Relaxed structures: TiMo2S3Se3

In TiMo2S3Se3, a fraction x of the Mo atoms was replaced by Re. Every composition used one cell of 9 atoms with 2 of these sites, and the atoms and the lattice relaxed.

TiMo2S3Se3 (Cm), relaxed in LDA (our DFT code):
{"group": "Cm", "cell": {"a": 12.192, "b": 3.231, "c": 9.577, "beta": 119.93}, "sites": [["Mo", "2a", 0.0005, 0, 0.9961], ["Mo", "2a", 0.338, 0, 0.6784], ["S", "2a", 0.0012, 0, 0.2477], ["S", "2a", 0.2239, 0, 0.1903], ["S", "2a", 0.3839, 0.5, 0.529], ["Se", "2a", 0.0713, 0.5, 0.858], ["Se", "2a", 0.1562, 0.5, 0.5841], ["Se", "2a", 0.3253, 0, 0.9289], ["Ti", "2a", 0.1636, 0.5, 0.3214]]}

TiReMoS3Se3 (Cm), relaxed in rVV10 (VASP):
{"group": "Cm", "cell": {"a": 12.74, "b": 3.316, "c": 9.966, "beta": 120.71}, "sites": [["Mo", "2a", 0.3343, 0, 0.6687], ["Re", "2a", 0.0052, 0, 0.0054], ["S", "2a", 0.0028, 0, 0.2459], ["S", "2a", 0.2219, 0, 0.1938], ["S", "2a", 0.3822, 0.5, 0.5283], ["Se", "2a", 0.0656, 0.5, 0.8624], ["Se", "2a", 0.1563, 0.5, 0.5822], ["Se", "2a", 0.332, 0, 0.9246], ["Ti", "2a", 0.1636, 0.5, 0.3229]]}

TiReMoS3Se3 (Cm), relaxed in LDA (our DFT code):
{"group": "Cm", "cell": {"a": 12.299, "b": 3.209, "c": 9.633, "beta": 120.61}, "sites": [["Mo", "2a", 0.3345, 0, 0.6691], ["Re", "2a", 0.0048, 0, 0.0049], ["S", "2a", 0.0004, 0, 0.2462], ["S", "2a", 0.2237, 0, 0.193], ["S", "2a", 0.3846, 0.5, 0.5277], ["Se", "2a", 0.0675, 0.5, 0.8619], ["Se", "2a", 0.1549, 0.5, 0.5824], ["Se", "2a", 0.3299, 0, 0.9251], ["Ti", "2a", 0.1637, 0.5, 0.3236]]}

TiRe2S3Se3 (Cm), relaxed in rVV10 (VASP):
{"group": "Cm", "cell": {"a": 12.896, "b": 3.287, "c": 9.934, "beta": 121.58}, "sites": [["Re", "2a", 0.0041, 0, 0.0036], ["Re", "2a", 0.3367, 0, 0.6724], ["S", "2a", 0.0026, 0, 0.2457], ["S", "2a", 0.2212, 0, 0.1934], ["S", "2a", 0.3809, 0.5, 0.5275], ["Se", "2a", 0.065, 0.5, 0.8612], ["Se", "2a", 0.1574, 0.5, 0.5802], ["Se", "2a", 0.3312, 0, 0.9234], ["Ti", "2a", 0.165, 0.5, 0.3267]]}

TiRe2S3Se3 (Cm), relaxed in LDA (our DFT code):
{"group": "Cm", "cell": {"a": 12.57, "b": 3.176, "c": 9.624, "beta": 121.91}, "sites": [["Re", "2a", 0.0033, 0, 0.003], ["Re", "2a", 0.3368, 0, 0.6722], ["S", "2a", 0.0013, 0, 0.2463], ["S", "2a", 0.222, 0, 0.1928], ["S", "2a", 0.3827, 0.5, 0.5272], ["Se", "2a", 0.0659, 0.5, 0.861], ["Se", "2a", 0.1572, 0.5, 0.5809], ["Se", "2a", 0.3296, 0, 0.9233], ["Ti", "2a", 0.1651, 0.5, 0.3273]]}
